Computed properties of CsPbIrH6 (P3m1)

The starting structure is a calculated one from the Alexandria database (agm005098732).

The geometry is from r2SCAN (our DFT code, 500 eV cutoff) under symmetry constraints. Single-point runs followed with the hybrid HSE06 (VASP). Values from PBEsol (our DFT code) follow a separate relaxation.

Computing times, on virtual CPUs of a shared AMD EPYC server
Method | k-points | One run
r2SCAN (our DFT code) | 6×6×4 | 28 s on 1 CPU
PBEsol (our DFT code) | 6×6×4 | 15 s on 1 CPU
mBJ (VASP) | 6×6×4 | not given
rMGGAC (VASP) | 6×6×4 | not given
HSE06 (VASP) | 3×3×3 | not given
DD-r2SCANH (VASP) | 3×3×3 | not given
RPA@r2SCAN (VASP) | n/a | not given
HSE06+BSE (VASP) | 9×9×6 | not given
One run is the wall time to compute the 9-atom cell from scratch, at fixed geometry with those k-points, plus any analysis of its bands, orbitals and charges, which differs between methods. One run of DD-r2SCANH (VASP) leaves out the run for its permittivity. The time of a method with +BSE in its name includes its semilocal bands and screening, but not the run whose gap it borrows. The RPA's time for a cell covers about twenty starts of its program, on the primitive cell and several k-meshes, which count as one run.

Spin-orbit coupling is left out of the properties listed below, though the crystal holds Ir and Pb.

data_CsPbIrH6
_symmetry_space_group_name_H-M 'P3m1'
_symmetry_Int_Tables_number 156
_cell_length_a 5.155
_cell_length_b 5.155
_cell_length_c 6.131
_cell_angle_alpha 90
_cell_angle_beta 90
_cell_angle_gamma 120
loop_
_atom_site_label
_atom_site_fract_x
_atom_site_fract_y
_atom_site_fract_z
H1 0.1792 0.3584 0.5636
H2 0.0361 0.5181 0.2447
Cs1 0 0 0.9976
Ir1 0.3333 0.6667 0.4147
Pb1 0.6667 0.3333 0.5331

Band gap (eV): r2SCAN gives 2.36, HSE06 gives 2.93, PBEsol gives 2.00
Formation energy (eV/atom): r2SCAN gives −0.213, PBEsol gives −0.192
Volume per atom (Å³): r2SCAN gives 15.68, PBEsol gives 15.01
Mean static permittivity: r2SCAN gives 18.3, PBEsol gives 18.7
Bulk modulus (GPa): PBEsol gives 20

In r2SCAN the gap is indirect; the conduction edge is mainly Pb p and Ir d. Local-orbital LDA in the program SIESTA disagrees on the formation energy, giving −0.362 eV/atom. Excitons were added by the Bethe-Salpeter equation (HSE06+BSE, in VASP), on r2SCAN bands moved rigidly to the gap of HSE06. In tests, such excitons' binding energies lay 10 to 90% above those of published calculations. The ions are held still. In a polar crystal their screening weakens the real binding, at times severalfold if it is well under 1 eV. HSE06's gap is often 1 to 3 eV too narrow in a wide-gap crystal, and about 1 eV in a thin film, which puts the excitons too low by as much, and an index up to 15% too high. In HSE06+BSE, the lowest direct exciton's binding energy is 0.62 eV and the lowest bright exciton's energy is 2.75 eV. The binding energy counts from the smallest direct gap, and that exciton is dark or weak.

At 0 K, r2SCAN finds no imaginary vibration at the zone centre, though the machine-learned potential PET-OMAD-S finds almost no stiffness against one strain. The RPA's numerical error is about 5 meV per atom in a crystal with a clear gap and 15 in one without, or at times three times that, so it doesn't resolve smaller differences. In RPA@r2SCAN (VASP), at the r2SCAN geometry, this crystal's formation energy from the elements is −0.101 eV/atom.